Nb6Co16Si7 (Fm-3m)

The starting structure is Materials Project mp-541938.

Method
VASP relaxed the atoms and the lattice in PBE, with PBE PAW potentials (Si, Co, Nb_pv), a 520 eV cutoff, Gaussian smearing of 0.1 eV and 4×4×4 k-points along the computed cell's own vectors. The spins are collinear and spin–orbit coupling is left out, so no moment has an orbital part. An atom's moment is the part within a sphere round it, so the atoms' moments needn't add up to the cell's.

Computing times, on virtual CPUs of a shared server
Method | k-points | Work | Runs | Total CPU time
PBE (VASP) | 4×4×4 | 1 cell of 29 atoms, relaxed | 2 | 80 min
A total includes any relaxation, mostly from another method's geometry, and further runs for band edges, spin states, other properties or references, whose cells and meshes can differ.

The PBE formation energy is against the pure elements, each relaxed by the same method, and has no fitted corrections. In a test on known compounds, such values lay typically 0.05 eV per atom from measured enthalpies, and over 0.18 in one case of ten. It doesn't show whether the crystal is stable against other compounds.

Structure
The crystal is cubic (Fm-3m). Its 29-atom cell in JSON:
{"lattice_angstrom": [[0.0, 5.595, 5.595], [5.595, 0.0, 5.595], [5.595, 5.595, 0.0]], "species": ["Si", "Si", "Si", "Si", "Si", "Si", "Si", "Co", "Co", "Co", "Co", "Co", "Co", "Co", "Co", "Co", "Co", "Co", "Co", "Co", "Co", "Co", "Co", "Nb", "Nb", "Nb", "Nb", "Nb", "Nb"], "fractional": [[0.5, 0.5, 0.5], [0.0, 0.5, 0.0], [0.5, 0.0, 0.0], [0.0, 0.5, 0.5], [0.5, 0.0, 0.5], [0.0, 0.0, 0.5], [0.5, 0.5, 0.0], [0.1667, 0.1667, 0.1667], [0.5, 0.8333, 0.8333], [0.8333, 0.5, 0.8333], [0.8333, 0.8333, 0.5], [0.1667, 0.5, 0.1667], [0.1667, 0.1667, 0.5], [0.5, 0.1667, 0.1667], [0.8333, 0.8333, 0.8333], [0.3813, 0.3813, 0.3813], [0.1438, 0.6187, 0.6187], [0.6187, 0.1438, 0.6187], [0.6187, 0.6187, 0.1438], [0.3813, 0.8562, 0.3813], [0.3813, 0.3813, 0.8562], [0.8562, 0.3813, 0.3813], [0.6187, 0.6187, 0.6187], [0.2034, 0.7966, 0.2034], [0.2034, 0.7966, 0.7966], [0.7966, 0.2034, 0.2034], [0.7966, 0.7966, 0.2034], [0.2034, 0.2034, 0.7966], [0.7966, 0.2034, 0.7966]]}

Spin moments in μB, in the same order of atoms:
PBE: 0.00 0.00 0.00 0.00 0.00 0.00 0.00 0.00 0.00 0.00 0.00 0.00 0.00 0.00 0.00 0.00 0.00 0.00 0.00 0.00 0.00 0.00 0.00 0.00 0.00 0.00 0.00 0.00 0.00

Results
Net spin moment of the 29-atom cell: PBE gives 0.01 μB
Formation energy: PBE gives −0.549 eV/atom
Volume: PBE gives 12.08 Å³ per atom

In PBE the state given has no atom with a moment of 0.1 μB or more, and no gap or one of under 0.1 eV. Its spins started with sizes of 2.5 μB on Co. The crystal was relaxed from a start with parallel spins. No antiparallel start was tried, and one might keep its moments. The relaxation kept the symmetry of the atoms and their starting spins. Any distortions of under 0.02 Å were then averaged out.